Relaxed structures: Sc2InAlN4

In Sc2InAlN4, every Al atom was replaced by Ga or Y. Each began in the structure of Sc2InAlN4, and the atoms and the lattice relaxed within its symmetry.

Sc2InAlN4 (P2/m), relaxed in SG4 (VASP):
{"group": "P2/m", "cell": {"a": 5.347, "b": 3.155, "c": 5.465, "beta": 109.63}, "sites": [["Al", "1g", 0.5, 0, 0.5], ["In", "1e", 0.5, 0.5, 0], ["N", "2m", 0.2511, 0, 0.7328], ["N", "2n", 0.2562, 0.5, 0.265], ["Sc", "1a", 0, 0, 0], ["Sc", "1f", 0, 0.5, 0.5]]}

Sc2InYN4 (P2/m), relaxed in SG4 (VASP):
{"group": "P2/m", "cell": {"a": 5.619, "b": 3.273, "c": 5.687, "beta": 109.85}, "sites": [["In", "1f", 0, 0.5, 0.5], ["N", "2m", 0.2529, 0, 0.7643], ["N", "2n", 0.2483, 0.5, 0.2311], ["Sc", "1a", 0, 0, 0], ["Sc", "1e", 0.5, 0.5, 0], ["Y", "1g", 0.5, 0, 0.5]]}

Sc2InYN4 (P2/m), relaxed in LDA (GPAW):
{"group": "P2/m", "cell": {"a": 5.563, "b": 3.242, "c": 5.633, "beta": 109.9}, "sites": [["In", "1f", 0, 0.5, 0.5], ["N", "2m", 0.2526, 0, 0.7643], ["N", "2n", 0.2482, 0.5, 0.2304], ["Sc", "1a", 0, 0, 0], ["Sc", "1e", 0.5, 0.5, 0], ["Y", "1g", 0.5, 0, 0.5]]}
